Crystal record: LaCdAsO (P4/nmm)

This crystal was derived from LaZnAsO (P4/nmm) by replacing Zn by Cd.

How was it computed?
The geometry is from HSE06 (our DFT code, 420 eV cutoff) under symmetry constraints. Values from r2SCAN (our DFT code), the machine-learned potential SevenNet-0 and r2SCAN+rVV10 (our DFT code) follow a separate relaxation.

Computing times, on virtual CPUs of a shared AMD EPYC server
Method | k-points | One run
HSE06 (our DFT code) | 7×7×3 | 36 s on 4 CPUs
r2SCAN (our DFT code) | 7×7×3 | 40 s on 1 CPU
r2SCAN+rVV10 (our DFT code) | 7×7×3 | 23 s on 1 CPU
rMGGAC (VASP) | 7×7×3 | not given
DD-RSH-CAM (our DFT code) | 4×4×2 | 91 s on 1 CPU
SevenNet-0 | n/a | under 1 s on 1 CPU
One run is the wall time to compute the 8-atom cell from scratch, at fixed geometry with those k-points, plus any analysis of its bands, orbitals and charges, which differs between methods. One run of DD-RSH-CAM (our DFT code) leaves out the run for its permittivity.

Where are the atoms?
The crystal is tetragonal (P4/nmm). Its primitive cell in extended XYZ format, in Å:
8
Lattice="4.2274 0 0 0 4.2274 0 0 0 9.3027" pbc="T T T"
O 0 0 4.651
O 2.114 2.114 4.651
Cd 0 0 0
Cd 2.114 2.114 0
As 2.114 0 7.532
As 0 2.114 1.77
La 2.114 0 3.508
La 0 2.114 5.795

La has 4 O at 2.40 Å.

What is known of its stability?
At 0 K, HSE06 finds no imaginary vibration at the zone centre.

What does the calculation predict?
Property | HSE06 | r2SCAN | SevenNet-0 | r2SCAN+rVV10
Band gap (eV) | 1.83 | 1.59 | n/a | 1.60
Formation energy (eV/atom) | −1.935 | −2.021 | −1.823 | −2.042
Volume per atom (Å³) | 20.78 | 20.80 | 21.27 | 20.43
Bulk modulus (GPa) | n/a | n/a | 61 | n/a
Harmonic-mean electron mass (m_e) | n/a | 0.232 | n/a | 0.271
Harmonic-mean hole mass (m_e) | n/a | 0.36 | n/a | 0.35
Shear modulus (GPa) | n/a | n/a | 21 | n/a

In HSE06 the gap is direct. rMGGAC in the program VASP disagrees on the harmonic-mean electron mass, giving 1.101 m_e. All-electron LDA in the program FLEUR disagrees on the band gap, giving 0.95 eV.

What has been measured?
The measured lattice constant c is 9.23 Å (quoted by Pöttgen et al., 2008), while HSE06 gives 9.303 Å.